Cu2ZnGeTeSe3 (Cm)

Cu2ZnGeTeSe3 was modelled from Cu2ZnGeTe4 (I-42m) by replacing 75% of the Te by Se in an ordered pattern.

The geometry is from r2SCAN (VASP, 500 eV cutoff) under symmetry constraints. Values from PBEsol (GPAW) and the machine-learned potential PET-MAD-S 1.6 follow a separate relaxation.

Computing times, on virtual CPUs of a shared Intel Xeon server
Method | k-points | One run
r2SCAN (VASP) | 8×8×8 | not given
PBEsol (GPAW) | 8×8×8 | 4.7 min on 8 CPUs
PET-MAD-S 1.6 | n/a | under 1 s on 1 CPU
One run is the wall time to compute the 8-atom cell from scratch, at fixed geometry with those k-points, plus any analysis of its bands, orbitals and charges, which differs between methods.

The density of states is a broadened average over interpolated bands, and can be 20% or more from the value at the Fermi level itself.

The crystal is monoclinic (Cm). Its primitive cell in POSCAR format:
Cu2ZnGeTeSe3
1.0
-2.8215 2.8487 5.6948
2.8487 -2.8215 5.6948
2.8457 2.8457 -5.6811
Cu Zn Ge Se Te
2 1 1 3 1
Direct
0.2717 0.7427 0.503
0.7427 0.2717 0.503
0.0029 0.0029 0.0168
0.4868 0.4868 0.9803
0.1255 0.6138 0.0006
0.3768 0.3768 0.5026
0.6138 0.1255 0.0006
0.8797 0.8797 0.4929

At 0 K, PET-MAD-S 1.6 finds no imaginary vibration in a supercell of 64 atoms. Its r2SCAN energy of mixing from Cu2ZnGeTe4 and Cu2ZnGeSe4 in the I-42m structure is +13 meV/atom.

Property | Method and value
Formation energy (eV/atom) | r2SCAN gives −0.375, PBEsol gives −0.281, PET-MAD-S 1.6 gives −0.380
Volume per atom (Å³) | r2SCAN gives 23.08, PBEsol gives 22.70, PET-MAD-S 1.6 gives 23.12
Bulk modulus (GPa) | PET-MAD-S 1.6 gives 60
Density of states within 0.4 eV of E_F (states/eV per atom) | r2SCAN gives 0.10, PBEsol gives 0.15

It has no band gap in r2SCAN, and the states at the Fermi level are mainly Cu d and Se p.